Relaxed structures: Bi8Te9

In Bi8Te9, every Bi atom was replaced by As or Sb. Each began in the structure of Bi8Te9, and the atoms and the lattice relaxed within its symmetry.

Bi8Te9 (R-3m), relaxed in LDA (CP2K):
{"group": "R-3m", "cell": {"a": 4.392, "c": 101.396}, "sites": [["Bi", "6c", 0, 0, 0.1177], ["Bi", "6c", 0, 0, 0.1747], ["Bi", "6c", 0, 0, 0.353], ["Bi", "6c", 0, 0, 0.4118], ["Te", "3a", 0, 0, 0], ["Te", "6c", 0, 0, 0.0616], ["Te", "6c", 0, 0, 0.2352], ["Te", "6c", 0, 0, 0.2968], ["Te", "6c", 0, 0, 0.4679]]}

As8Te9 (R-3m), relaxed in LDA (CP2K):
{"group": "R-3m", "cell": {"a": 4.019, "c": 94.945}, "sites": [["As", "6c", 0, 0, 0.1206], ["As", "6c", 0, 0, 0.1731], ["As", "6c", 0, 0, 0.3525], ["As", "6c", 0, 0, 0.4154], ["Te", "3a", 0, 0, 0], ["Te", "6c", 0, 0, 0.0651], ["Te", "6c", 0, 0, 0.2321], ["Te", "6c", 0, 0, 0.2973], ["Te", "6c", 0, 0, 0.4707]]}

Sb8Te9 (R-3m), relaxed in PBE+D3(BJ) (VASP):
{"group": "R-3m", "cell": {"a": 4.285, "c": 100.296}, "sites": [["Sb", "6c", 0, 0, 0.1183], ["Sb", "6c", 0, 0, 0.1745], ["Sb", "6c", 0, 0, 0.3528], ["Sb", "6c", 0, 0, 0.4127], ["Te", "3a", 0, 0, 0], ["Te", "6c", 0, 0, 0.0623], ["Te", "6c", 0, 0, 0.2344], ["Te", "6c", 0, 0, 0.2968], ["Te", "6c", 0, 0, 0.4687]]}

Sb8Te9 (R-3m), relaxed in LDA (CP2K):
{"group": "R-3m", "cell": {"a": 4.285, "c": 100.008}, "sites": [["Sb", "6c", 0, 0, 0.1182], ["Sb", "6c", 0, 0, 0.1743], ["Sb", "6c", 0, 0, 0.3528], ["Sb", "6c", 0, 0, 0.4126], ["Te", "3a", 0, 0, 0], ["Te", "6c", 0, 0, 0.0624], ["Te", "6c", 0, 0, 0.2345], ["Te", "6c", 0, 0, 0.297], ["Te", "6c", 0, 0, 0.4685]]}

Sb8Te9 (R-3m), held on the lattice of Bi8Te9, relaxed in PBE+D3(BJ) (VASP):
{"group": "R-3m", "cell": {"a": 4.412, "c": 102.02}, "sites": [["Sb", "6c", 0, 0, 0.1185], ["Sb", "6c", 0, 0, 0.1742], ["Sb", "6c", 0, 0, 0.3524], ["Sb", "6c", 0, 0, 0.4137], ["Te", "3a", 0, 0, 0], ["Te", "6c", 0, 0, 0.064], ["Te", "6c", 0, 0, 0.2338], ["Te", "6c", 0, 0, 0.2979], ["Te", "6c", 0, 0, 0.4683]]}

Sb8Te9 (R-3m), held on the lattice of Bi8Te9, relaxed in LDA (CP2K):
{"group": "R-3m", "cell": {"a": 4.393, "c": 101.394}, "sites": [["Sb", "6c", 0, 0, 0.1182], ["Sb", "6c", 0, 0, 0.1741], ["Sb", "6c", 0, 0, 0.3524], ["Sb", "6c", 0, 0, 0.4133], ["Te", "3a", 0, 0, 0], ["Te", "6c", 0, 0, 0.0636], ["Te", "6c", 0, 0, 0.2341], ["Te", "6c", 0, 0, 0.2978], ["Te", "6c", 0, 0, 0.468]]}
